Tetragonal FeRhNi from first principles

The starting structure is a calculated one from the Alexandria database (agm003860088).

We optimised the atoms and lattice with plane-wave PBEsol in our DFT code, keeping the symmetry. We then ran MN15-L (VASP) and all-electron LDA (VWN) (FLEUR) on the result. For comparison we relaxed it with the machine-learned potential SevenNet-l3i5.

Computing times, on virtual CPUs of a shared AMD EPYC server
Method | k-points | One run
PBEsol (our DFT code) | 14×14×14 | 72 s on 1 CPU
LDA (VWN) (FLEUR) | 14×14×14 | not given
MN15-L (VASP) | 14×14×14 | not given
RPA@PBEsol (VASP) | n/a | not given
SevenNet-l3i5 | n/a | under 1 s on 1 CPU
PBEsol+DMFT (w2dynamics) | 20×20×20 | not given
One run is the wall time to compute the 3-atom cell from scratch, at fixed geometry with those k-points, plus any analysis of its bands, orbitals and charges, which differs between methods. The RPA's time for a cell covers about twenty starts of its program, on the primitive cell and several k-meshes, which count as one run. DMFT's k-points and times are for primitive cells, which can have fewer atoms, and one run covers its bands and all the iterations of its loop.

MN15-L is a nonseparable meta-GGA of the Minnesota family, fitted mostly to molecules. The density of states is a broadened average over interpolated bands, and can be 20% or more from the value at the Fermi level itself. Bulk FeRhNi was computed with parallel spins. At its relaxed geometry under PBEsol, the lower of two antiparallel starts ends within 15 meV per magnetic atom, so the true order is left open.

The crystal is tetragonal (I4mm). Its primitive cell in POSCAR format:
FeRhNi
1.0
0 -2.5913 0
-2.5913 0 0
1.2957 -1.2957 -5.2774
Fe Ni Rh
1 1 1
Direct
0.0007 0.9993 0.9985
0.3446 0.6554 0.3108
0.6708 0.3292 0.6585

Property | Method and value
Formation energy (eV/atom) | PBEsol gives 0.025, SevenNet-l3i5 gives −0.052
Spin moment per atom (μB) | PBEsol gives 1.09, MN15-L gives 1.52, LDA (VWN) gives 1.00
Volume per atom (Å³) | PBEsol gives 11.81, SevenNet-l3i5 gives 12.18
Bulk modulus (GPa) | PBEsol gives 216, SevenNet-l3i5 gives 300
Density of states at E_F (states/eV per atom) | PBEsol gives 1.35, MN15-L gives 0.91, LDA (VWN) gives 1.44
Shear modulus (GPa) | PBEsol gives 101, SevenNet-l3i5 gives 67

It has no band gap in PBEsol, and the states at the Fermi level are mainly Rh d, Fe d and Ni d. r2SCAN in our DFT code has no result, as it relaxes the parent to another structure. r2SCAN in the program VASP has no result, as it relaxes the crystal to another structure. Dynamical mean-field theory (PBEsol+DMFT in w2dynamics; U = 6.6 eV and J = 0.82 eV on Fe d; U = 8.5 eV and J = 0.93 eV on Ni d; U = 4.5 eV and J = 0.67 eV on Rh d) describes the paramagnet at 600 K. Such results depend on U and J. The paramagnet is a bad metal, in which d electrons of Fe scatter too strongly to form quasiparticles, so it has no mass enhancement. It has unscreened d moments of up to 2.1 μB.

At 0 K, PBEsol finds no imaginary vibration at the zone centre. In PBEsol it is unstable against its elements. The RPA's numerical error is about 5 meV per atom in a crystal with a clear gap and 15 in one without (40 in a magnetic metal), or at times three times that, so it doesn't resolve smaller differences. Its formation energies count from magnetic elements whose own energies can be 0.1 to 0.2 eV per atom off. In RPA@PBEsol (VASP), at the PBEsol geometry and so with some strain energy, this crystal's formation energy from the elements is 0.002 eV/atom.